Relaxed structures: K2NaInP2

In K2NaInP2, one P atom in 8 was replaced by C, S or Se. All runs used one cell of 24 atoms, in which the atoms and the lattice relaxed.

K2NaInP2 (C2/c), relaxed in PBEsol:
{"group": "C2/c", "cell": {"a": 9.315, "b": 14.827, "c": 6.589, "beta": 134.93}, "sites": [["In", "4e", 0, 0.5, 0.25], ["K", "8f", 0.2408, 0.1766, 0.7409], ["Na", "4e", 0, 0.0001, 0.75], ["P", "8f", 0.215, 0.4002, 0.7149]]}

C substituting for P in K2NaInP2 (C2/c), 1 in 8, spin-polarized, relaxed in PBEsol:
24
Lattice="3.2502 7.3825 3.2711 -3.294 7.3943 -3.254 -6.5531 0.0269 6.5341" pbc="T T T"
Na -3.36 7.284 -1.654
K -1.573 2.607 0.006
P -1.415 5.868 0.043
P -5.144 8.886 0.007
K -1.696 10.077 0.045
In -6.572 7.401 1.627
Na -3.272 7.426 1.635
In 0.016 7.364 1.711
K -4.986 2.574 3.243
K -1.713 4.801 3.272
P -5.151 5.925 3.282
C 1.291 6.295 3.274
P -8.039 8.829 3.283
P -1.477 8.941 3.262
K -4.868 9.992 3.276
K -1.6 12.183 3.342
In 0.021 7.376 4.83
In -6.584 7.402 4.938
Na -3.284 7.427 4.902
K -4.858 4.772 6.469
P -1.426 5.897 6.505
P -5.16 8.888 6.55
K -4.935 12.148 6.551
Na -3.378 7.283 8.217

S substituting for P in K2NaInP2 (C2/c), 1 in 8, spin-polarized, relaxed in PBEsol:
24
Lattice="3.2578 7.4473 3.3192 -3.3006 7.4468 -3.2747 -6.6171 0.0386 6.6527" pbc="T T T"
Na -3.367 7.407 -1.625
K -1.601 2.661 0.043
K -1.749 10.104 -0.032
P -1.436 5.961 0.057
P -5.163 9.016 0.104
In -6.622 7.469 1.703
Na -3.336 7.484 1.704
In -0.064 7.508 1.652
S 1.522 5.877 3.154
P -1.447 8.963 3.304
K -5.014 2.699 3.411
K -1.644 4.879 3.387
P -5.212 5.998 3.368
P -8.08 8.909 3.37
K -4.958 10.1 3.384
K -1.681 12.262 3.39
In -6.643 7.458 5.019
Na -3.33 7.475 4.996
In -0.069 7.522 5.056
K -4.902 4.841 6.63
P -1.492 5.947 6.666
P -5.214 8.943 6.68
K -5.075 12.276 6.665
Na -3.345 7.435 8.282

Se substituting for P in K2NaInP2 (C2/c), 1 in 8, spin-polarized, relaxed in PBEsol:
24
Lattice="3.2756 7.4659 3.33 -3.3281 7.4768 -3.3019 -6.641 0.0356 6.6693" pbc="T T T"
Na -3.342 7.462 -1.611
K -1.639 2.67 0.017
P -1.45 5.987 0.029
K -1.754 10.074 -0.047
P -5.196 9.015 0.067
In -0.088 7.555 1.624
In -6.652 7.493 1.696
Na -3.361 7.493 1.702
Se 1.548 5.838 3.286
P -1.475 8.982 3.325
K -5.043 2.707 3.41
K -1.691 4.885 3.372
P -5.237 6.018 3.358
P -8.096 8.945 3.362
K -4.983 10.148 3.37
K -1.697 12.3 3.369
In -6.658 7.481 5.014
Na -3.356 7.506 4.998
In -0.101 7.569 5.077
K -4.939 4.862 6.639
P -1.486 5.992 6.674
P -5.217 8.97 6.671
K -5.069 12.302 6.671
Na -3.339 7.484 8.297
